Relaxed structures: Sn3SiGe4

One point defect at a time was put into Sn3SiGe4: Ge vacancy (site 2 of 4); Sn vacancy (site 1 of 3); Sn vacancy (site 3 of 3). The perfect cell has 32 atoms. Its lattice was held, and the atoms relaxed.

Sn3SiGe4 (P3m1), relaxed in PBE (VASP):
{"group": "P3m1", "cell": {"a": 4.28, "c": 14.066}, "sites": [["Ge", "1a", 0, 0, 0.3401], ["Ge", "1b", "1/3", "2/3", 0.6536], ["Ge", "1c", "2/3", "1/3", 0.3953], ["Ge", "1c", "2/3", "1/3", 0.9124], ["Si", "1a", 0, 0, 0.1652], ["Sn", "1b", "1/3", "2/3", 0.8449], ["Sn", "1c", "2/3", "1/3", 0.1025], ["Sn", "1c", "2/3", "1/3", 0.5861]]}

A neutral Ge vacancy (site 2 of 4) in Sn3SiGe4 (P3m1), 32-atom cell, relaxed in PBE (VASP):
{"group": "P3m1", "cell": {"a": 8.56, "c": 14.066}, "sites": [["Ge", "1a", 0, 0, 0.606], ["Ge", "1b", "1/3", "2/3", 0.6595], ["Ge", "1c", "2/3", "1/3", 0.342], ["Ge", "3d", 0.0058, 0.5029, 0.0885], ["Ge", "3d", 0.1659, 0.3318, 0.3422], ["Ge", "3d", 0.3308, 0.1654, 0.6624], ["Ge", "3d", 0.5002, 0.0005, 0.6052], ["Si", "1b", "1/3", "2/3", 0.835], ["Si", "3d", 0.3274, 0.1637, 0.8394], ["Sn", "1a", 0, 0, 0.4153], ["Sn", "1a", 0, 0, 0.9173], ["Sn", "1c", "2/3", "1/3", 0.1492], ["Sn", "3d", 0.1514, 0.3028, 0.1483], ["Sn", "3d", 0.5006, 0.0011, 0.8981], ["Sn", "3d", 0.5008, 0.0015, 0.412]]}

A neutral Sn vacancy (site 1 of 3) in Sn3SiGe4 (P3m1), 32-atom cell, relaxed in PBE (VASP):
{"group": "P3m1", "cell": {"a": 8.56, "c": 14.066}, "sites": [["Ge", "1a", 0, 0, 0.0862], ["Ge", "1a", 0, 0, 0.5956], ["Ge", "1b", "1/3", "2/3", 0.6585], ["Ge", "1c", "2/3", "1/3", 0.3521], ["Ge", "3d", 0.0002, 0.5001, 0.0901], ["Ge", "3d", 0.0004, 0.5002, 0.6001], ["Ge", "3d", 0.1419, 0.2839, 0.3563], ["Ge", "3d", 0.3348, 0.1674, 0.6544], ["Si", "1b", "1/3", "2/3", 0.8341], ["Si", "3d", 0.3322, 0.1661, 0.8314], ["Sn", "1a", 0, 0, 0.8963], ["Sn", "1c", "2/3", "1/3", 0.16], ["Sn", "3d", 0.0103, 0.5051, 0.408], ["Sn", "3d", 0.1652, 0.3304, 0.163], ["Sn", "3d", 0.5001, 0.0003, 0.8978]]}

A neutral Sn vacancy (site 3 of 3) in Sn3SiGe4 (P3m1), 32-atom cell, relaxed in PBE (VASP):
{"group": "P3m1", "cell": {"a": 8.56, "c": 14.066}, "sites": [["Ge", "1a", 0, 0, 0.3078], ["Ge", "1b", "1/3", "2/3", 0.0914], ["Ge", "1b", "1/3", "2/3", 0.6038], ["Ge", "1c", "2/3", "1/3", 0.6607], ["Ge", "3d", 0.1662, 0.3323, 0.6604], ["Ge", "3d", 0.2882, 0.1441, 0.0987], ["Ge", "3d", 0.3314, 0.1657, 0.6027], ["Ge", "3d", 0.5018, 0.0037, 0.3454], ["Si", "1c", "2/3", "1/3", 0.8389], ["Si", "3d", 0.1658, 0.3316, 0.8358], ["Sn", "1b", "1/3", "2/3", 0.4119], ["Sn", "1b", "1/3", "2/3", 0.8998], ["Sn", "3d", 0.3159, 0.158, 0.4089], ["Sn", "3d", 0.331, 0.1655, 0.9054], ["Sn", "3d", 0.5035, 0.007, 0.1529]]}
